Crystal record: Mg2SbTe2 (P63/mmc)

The starting structure is that of Ni2SbTe2 (P6_3/mmc), with Ni replaced by Mg.

We optimised the atoms and lattice with plane-wave r2SCAN+D3(BJ) in VASP, keeping the symmetry. For comparison we relaxed it with PBE+D3(BJ) (VASP).

Computing times, on virtual CPUs of a shared server
Method | k-points | One run
r2SCAN+D3(BJ) (VASP) | 9×9×2 | not given
r2SCAN+D3(BJ) (GPAW) | 9×9×2 | 2 min on 8 CPUs
PBE+D3(BJ) (VASP) | 9×9×2 | not given
r2SCAN+D4 (VASP) | 9×9×2 | not given
One run is the wall time to compute the 10-atom cell from scratch, at fixed geometry with those k-points, plus any analysis of its bands, orbitals and charges, which differs between methods.

A machine-learned potential finds that this structure, once disturbed, distorts and gains at least 130 meV per atom. The density of states is a broadened average over interpolated bands, and can be 20% or more from the value at the Fermi level itself.

The crystal is hexagonal (P63/mmc). Its primitive cell in fractional coordinates:
a, b, c = 4.442, 4.442, 16.352 Å; α, β, γ = 90°, 90°, 120°
Mg 0 0 0.1518
Mg 0 0 0.6518
Mg 0 0 0.8482
Mg 0 0 0.3482
Sb 0.3333 0.6667 0.25
Sb 0.6667 0.3333 0.75
Te 0.3333 0.6667 0.5794
Te 0.6667 0.3333 0.0794
Te 0.6667 0.3333 0.4206
Te 0.3333 0.6667 0.9206

Method | Formation energy (eV/atom) | Volume per atom (Å³) | Density of states at E_F (states/eV per atom) | Highest phonon at Γ (cm⁻¹)
r2SCAN+D3(BJ) | −0.345 | 27.95 | 0.89 | n/a
PBE+D3(BJ) | −0.279 | 27.18 | 0.82 | 240

It has no band gap in r2SCAN+D3(BJ), and the states at the Fermi level are mainly Te p and Sb p. With 12×12×3 k-points in place of 9×9×2, r2SCAN+D3(BJ) gives a density of states at E_F of 0.76 states/eV per atom.

At 0 K, PBE+D3(BJ) finds it unstable, with imaginary vibration at the zone centre (down to 40i cm⁻¹).